Relaxed structures: RuCo3Ag

Hydrostatic pressure was applied to RuCo3Ag. The atoms and the lattice relaxed at each pressure.

RuCo3Ag (R3m), spin-polarized, relaxed in r2SCAN (VASP):
{"group": "R3m", "cell": {"a": 2.633, "c": 32.311}, "sites": [["Ag", "3a", 0, 0, 0.2032], ["Co", "3a", 0, 0, 0.0005], ["Co", "3a", 0, 0, 0.3954], ["Co", "3a", 0, 0, 0.6081], ["Ru", "3a", 0, 0, 0.7929]]}

RuCo3Ag (R3m), at 2 GPa, spin-polarized, relaxed in r2SCAN (VASP):
{"group": "R3m", "cell": {"a": 2.625, "c": 32.165}, "sites": [["Ag", "3a", 0, 0, 0.2032], ["Co", "3a", 0, 0, 0.0005], ["Co", "3a", 0, 0, 0.3954], ["Co", "3a", 0, 0, 0.608], ["Ru", "3a", 0, 0, 0.7929]]}

RuCo3Ag (R3m), at 2 GPa, spin-polarized, relaxed in PBEsol (VASP):
{"group": "R3m", "cell": {"a": 2.595, "c": 31.542}, "sites": [["Ag", "3a", 0, 0, 0.797], ["Co", "3a", 0, 0, 0.3917], ["Co", "3a", 0, 0, 0.604], ["Co", "3a", 0, 0, 0.9994], ["Ru", "3a", 0, 0, 0.2079]]}

RuCo3Ag (R3m), at 4 GPa, spin-polarized, relaxed in r2SCAN (VASP):
{"group": "R3m", "cell": {"a": 2.617, "c": 32.029}, "sites": [["Ag", "3a", 0, 0, 0.7968], ["Co", "3a", 0, 0, 0.3921], ["Co", "3a", 0, 0, 0.6046], ["Co", "3a", 0, 0, 0.9995], ["Ru", "3a", 0, 0, 0.207]]}

RuCo3Ag (R3m), at 4 GPa, spin-polarized, relaxed in PBEsol (VASP):
{"group": "R3m", "cell": {"a": 2.588, "c": 31.43}, "sites": [["Ag", "3a", 0, 0, 0.7969], ["Co", "3a", 0, 0, 0.3918], ["Co", "3a", 0, 0, 0.6041], ["Co", "3a", 0, 0, 0.9994], ["Ru", "3a", 0, 0, 0.2078]]}

RuCo3Ag (R3m), at 8 GPa, spin-polarized, relaxed in r2SCAN (VASP):
{"group": "R3m", "cell": {"a": 2.602, "c": 31.782}, "sites": [["Ag", "3a", 0, 0, 0.7967], ["Co", "3a", 0, 0, 0.3922], ["Co", "3a", 0, 0, 0.6046], ["Co", "3a", 0, 0, 0.9996], ["Ru", "3a", 0, 0, 0.2069]]}

RuCo3Ag (R3m), at 8 GPa, spin-polarized, relaxed in PBEsol (VASP):
{"group": "R3m", "cell": {"a": 2.575, "c": 31.222}, "sites": [["Ag", "3a", 0, 0, 0.2031], ["Co", "3a", 0, 0, 0.0006], ["Co", "3a", 0, 0, 0.3959], ["Co", "3a", 0, 0, 0.608], ["Ru", "3a", 0, 0, 0.7924]]}
